Relaxed structures: ScTiN2

The Ti and Sc atoms of ScTiN2 were arranged in different patterns on the sites that they share. All patterns used one cell of 12 atoms with 6 of these sites, and the atoms and the lattice relaxed.

ScTiN2 (P4/mmm), P4/mmm order with 22% unlike pairs, relaxed in PBE (Quantum ESPRESSO):
{"group": "P4/mmm", "cell": {"a": 3.096, "c": 13.123}, "sites": [["N", "1b", 0, 0, 0.5], ["N", "1c", 0.5, 0.5, 0], ["N", "2g", 0, 0, 0.1764], ["N", "2h", 0.5, 0.5, 0.3406], ["Sc", "1a", 0, 0, 0], ["Sc", "2h", 0.5, 0.5, 0.1732], ["Ti", "1d", 0.5, 0.5, 0.5], ["Ti", "2g", 0, 0, 0.3403]]}

ScTiN2 (P4/mmm), P4/mmm order with 67% unlike pairs, relaxed in PBE (Quantum ESPRESSO):
{"group": "P4/mmm", "cell": {"a": 3.094, "c": 4.358}, "sites": [["N", "1a", 0, 0, 0], ["N", "1d", 0.5, 0.5, 0.5], ["Sc", "1c", 0.5, 0.5, 0], ["Ti", "1b", 0, 0, 0.5]]}
